Relaxed structures: ScNi2P2

Films of ScNi2P2 with (100) faces were cut to different thicknesses. Each has the bulk's composition, and bare surfaces. Indices refer to the conventional cell of the ordered crystal (I4/mmm). The in-plane lattice was held at the bulk's, and all atoms relaxed.

ScNi2P2 (I4/mmm), relaxed in r2SCAN+rVV10:
{"group": "I4/mmm", "cell": {"a": 3.724, "c": 9.232}, "sites": [["Ni", "4d", 0, 0.5, 0.25], ["P", "4e", 0, 0, 0.381], ["Sc", "2a", 0, 0, 0]]}

The (100) surface of ScNi2P2 (I4/mmm), 3.7 Å film, relaxed in r2SCAN:
10
Lattice="3.735 0 0 0 9.2458 0 0 0 14.8547" pbc="T T F"
P 1.868 1.187 6.327
P 1.868 8.059 6.327
Ni 0 2.248 6.643
Ni 0 6.998 6.643
Sc 1.868 4.623 6.902
Sc 0 0 7.953
Ni 1.868 2.375 8.212
Ni 1.868 6.871 8.212
P 0 3.436 8.528
P 0 5.809 8.528

The (100) surface of ScNi2P2 (I4/mmm), 3.7 Å film, relaxed in PBEsol:
10
Lattice="3.7093 0 0 0 9.2356 0 0 0 14.8547" pbc="T T F"
P 1.855 1.18 6.336
P 1.855 8.056 6.336
Ni 0 2.258 6.633
Ni 0 6.978 6.633
Sc 1.855 4.618 6.905
Sc 0 0 7.95
Ni 1.855 2.36 8.221
Ni 1.855 6.876 8.221
P 0 3.438 8.518
P 0 5.798 8.518

The (100) surface of ScNi2P2 (I4/mmm), 3.7 Å film, relaxed in r2SCAN+rVV10:
10
Lattice="3.7242 0 0 0 9.2309 0 0 0 14.8547" pbc="T T F"
P 1.862 1.182 6.325
P 1.862 8.049 6.325
Ni 0 2.246 6.643
Ni 0 6.984 6.643
Sc 1.862 4.615 6.881
Sc 0 0 7.973
Ni 1.862 2.369 8.212
Ni 1.862 6.862 8.212
P 0 3.434 8.53
P 0 5.797 8.53

The (100) surface of ScNi2P2 (I4/mmm), 5.6 Å film, relaxed in r2SCAN:
15
Lattice="3.735 0 0 0 9.2458 0 0 0 16.7094" pbc="T T F"
P 1.868 1.102 6.345
P 1.868 8.144 6.345
Ni 0 2.162 6.645
Ni 0 7.084 6.645
Sc 1.868 4.623 6.745
Sc 0 0 8.355
Ni 1.868 2.214 8.355
P 0 3.481 8.355
P 0 5.765 8.355
Ni 1.868 7.031 8.355
Sc 1.868 4.623 9.965
Ni 0 2.162 10.065
Ni 0 7.084 10.065
P 1.868 1.102 10.364
P 1.868 8.144 10.364

The (100) surface of ScNi2P2 (I4/mmm), 5.6 Å film, relaxed in PBEsol:
15
Lattice="3.7093 0 0 0 9.2356 0 0 0 16.7094" pbc="T T F"
P 1.855 1.099 6.353
P 1.855 8.136 6.353
Ni 0 2.164 6.643
Ni 0 7.071 6.643
Sc 1.855 4.618 6.76
Sc 0 0 8.355
Ni 1.855 2.206 8.355
P 0 3.48 8.355
P 0 5.755 8.355
Ni 1.855 7.029 8.355
Sc 1.855 4.618 9.949
Ni 0 2.164 10.066
Ni 0 7.071 10.066
P 1.855 1.099 10.357
P 1.855 8.136 10.357

The (100) surface of ScNi2P2 (I4/mmm), 5.6 Å film, relaxed in r2SCAN+rVV10:
15
Lattice="3.7242 0 0 0 9.2309 0 0 0 16.7094" pbc="T T F"
P 1.862 1.101 6.346
P 1.862 8.13 6.346
Ni 0 2.163 6.645
Ni 0 7.068 6.645
Sc 1.862 4.615 6.739
Sc 0 0 8.355
Ni 1.862 2.211 8.355
P 0 3.478 8.355
P 0 5.753 8.355
Ni 1.862 7.02 8.355
Sc 1.862 4.615 9.97
Ni 0 2.163 10.064
Ni 0 7.068 10.064
P 1.862 1.101 10.364
P 1.862 8.13 10.364

The (100) surface of ScNi2P2 (I4/mmm), 7.4 Å film, relaxed in r2SCAN:
20
Lattice="3.735 0 0 0 9.2458 0 0 0 18.5641" pbc="T T F"
P 1.868 1.104 6.343
P 1.868 8.142 6.343
Ni 0 2.143 6.626
Ni 0 7.103 6.626
Sc 1.868 4.623 6.731
P 0 3.496 8.298
P 0 5.749 8.298
Sc 0 0 8.388
Ni 1.868 2.244 8.374
Ni 1.868 7.002 8.374
Ni 0 2.379 10.19
Sc 1.868 4.623 10.176
Ni 0 6.867 10.19
P 1.868 1.126 10.266
P 1.868 8.119 10.266
Sc 0 0 11.833
Ni 1.868 2.48 11.938
Ni 1.868 6.766 11.938
P 0 3.519 12.221
P 0 5.727 12.221

The (100) surface of ScNi2P2 (I4/mmm), 7.4 Å film, relaxed in PBEsol:
20
Lattice="3.7093 0 0 0 9.2356 0 0 0 18.5641" pbc="T T F"
P 1.855 1.102 6.359
P 1.855 8.134 6.359
Ni 0 2.148 6.631
Ni 0 7.088 6.631
Sc 1.855 4.618 6.75
P 0 3.497 8.307
P 0 5.739 8.307
Sc 0 0 8.405
Ni 1.855 2.24 8.375
Ni 1.855 6.995 8.375
Ni 0 2.377 10.19
Sc 1.855 4.618 10.159
Ni 0 6.858 10.19
P 1.855 1.121 10.257
P 1.855 8.115 10.257
Sc 0 0 11.814
Ni 1.855 2.47 11.933
Ni 1.855 6.765 11.933
P 0 3.516 12.205
P 0 5.72 12.205

The (100) surface of ScNi2P2 (I4/mmm), 7.4 Å film, relaxed in r2SCAN+rVV10:
20
Lattice="3.7242 0 0 0 9.2309 0 0 0 18.5641" pbc="T T F"
P 1.862 1.104 6.346
P 1.862 8.127 6.346
Ni 0 2.146 6.629
Ni 0 7.085 6.629
Sc 1.862 4.615 6.725
P 0 3.494 8.303
P 0 5.737 8.303
Sc 0 0 8.389
Ni 1.862 2.242 8.375
Ni 1.862 6.989 8.375
Ni 0 2.374 10.189
Sc 1.862 4.615 10.175
Ni 0 6.857 10.189
P 1.862 1.122 10.261
P 1.862 8.109 10.261
Sc 0 0 11.839
Ni 1.862 2.469 11.935
Ni 1.862 6.761 11.935
P 0 3.512 12.218
P 0 5.719 12.218
